Orthorhombic HgCd4SSe4 from first principles

HgCd4SSe4 was modelled from MgCd4SSe4 (Imm2; itself made from CdSe by substitution) by replacing Mg by Hg.

Structure relaxed by r2SCAN in our DFT code. Also run on that structure: the hybrid HSE06 (VASP).

Computing times, on virtual CPUs of a shared AMD EPYC server
Method | k-points | One run
r2SCAN (our DFT code) | 6×6×6 | 3 min on 1 CPU
mTASK (VASP) | 6×6×6 | not given
CAM-B3LYP (our DFT code) | 3×3×3 | 1.8 min on 2 CPUs
HSE06 (VASP) | 3×3×3 | not given
One run is the wall time to compute the 10-atom cell from scratch, at fixed geometry with those k-points, plus any analysis of its bands, orbitals and charges, which differs between methods.

Spin-orbit coupling is left out of the properties listed below, though the crystal holds Hg. The formation energy's elemental references include the S8 molecule. For the thermal conductivity, force constants were fitted to randomly displaced supercells, with k-meshes of their own, for the phonons' Boltzmann equation with three-phonon, four-phonon and isotope scattering. The crystal is perfect, ordered and at its 0 K volume, and conduction and scattering by electrons are left out. With r2SCAN or PBEsol, half of about 90 measured crystals came within a fifth and nine in ten within a factor of 2, not counting the softest and most anharmonic, for which no value is given. Heat that tunnels between modes is added, by Wigner's formula. A random alloy can conduct several times less than an ordered one, and tens of times less if its masses differ widely. A learned potential lacks long-range dipole forces, and is typically 10 to 25% from DFT.

Orthorhombic, Imm2 (No. 44), with a = 4.313 Å, b = 4.315 Å, c = 30.370 Å
Hg 2a (0, 0, 0.8040)
S 2b (1/2, 0, 0.3510)
Se 2b (0, 1/2, 0.0489), 2b (1/2, 0, 0.1507), 2b (0, 1/2, 0.2522), 2b (0, 1/2, 0.4473)
Cd 2a (0, 0, 0.9980), 2a (0, 0, 0.5998), 2a (0, 0, 0.2015), 2a (0, 0, 0.3965)

Property | r2SCAN | HSE06
Band gap (eV) | 0.72 | 1.23
Formation energy (eV/atom) | −0.661 | n/a
Volume per atom (Å³) | 28.26 | n/a
Mean lattice thermal conductivity at 300 K (W/(m K)) | 1.67 | n/a

In r2SCAN the gap is direct; the valence edge is mainly Se p. CAM-B3LYP typically makes a semiconductor's gap 2.5 eV too wide. The hybrid CAM-B3LYP in our DFT code disagrees on the band gap, giving 3.54 eV. PBEsol in our DFT code disagrees on the band gap, giving 0.23 eV.

At 0 K, r2SCAN finds no imaginary vibration at the zone centre.